Crystal record: Ta2NbVO10 (Amm2)

The starting structure is that of Ta2O5 (I4/mmm), with 1/4 of the Ta replaced by V and 1/4 of the Ta replaced by Nb in one ordered arrangement.

The geometry is from PBE (420 eV cutoff) under symmetry constraints. Single-point runs followed with the hybrid PBE0 and r2SCAN+D3(BJ). Values from the machine-learned potential PET-MAD-S 1.6 follow a separate relaxation.

Computing times, on virtual CPUs of a shared Intel Xeon (Granite Rapids) server
Method | k-points | One run
PBE | 4×5×5 | 1.9 min on 1 CPU
r2SCAN+D3(BJ) | 4×5×5 | 1.7 min on 1 CPU
PBE0 | 2×3×3 | 6.1 min on 1 CPU
PET-MAD-S 1.6 | n/a | under 1 s on 1 CPU
One run is the wall time to compute the 14-atom cell from scratch, at fixed geometry with those k-points, plus any analysis of its bands, orbitals and charges, which differs between methods.

The crystal is orthorhombic (Amm2). Its primitive cell in extended XYZ format, in Å:
14
Lattice="7.0736 0 0 0 3.5534 4.6614 0 -3.5534 4.6614" pbc="T T T"
O 0 0 9.181
O 5.06 0 1.703
O 2.014 0 1.703
O 0 -1.565 2.802
O 0 1.565 2.802
O 3.537 0 4.714
O 1.497 0 6.59
O 5.576 0 6.59
O 3.537 1.983 2.93
O 3.537 -1.983 2.93
V 0 0 7.452
Nb 0 0 1.838
Ta 3.537 0 6.599
Ta 3.537 0 2.761

Ta has 5 O at 1.85 to 2.04 Å; Nb has 5 O at 1.84 to 2.02 Å; V has 5 O at 1.73 to 1.99 Å.

At 0 K, PET-MAD-S 1.6 finds it unstable, with imaginary vibration at the zone centre (down to 167i cm⁻¹).

Property | Method and value
Band gap (eV) | PBE gives 1.94, PBE0 gives 4.06, r2SCAN+D3(BJ) gives 2.23
Formation energy (eV/atom) | PBE gives −2.598
Volume per atom (Å³) | PBE gives 16.74, PET-MAD-S 1.6 gives 16.29

In PBE the gap is indirect; the valence edge is mainly O p; the conduction edge is mainly V d and Ta d.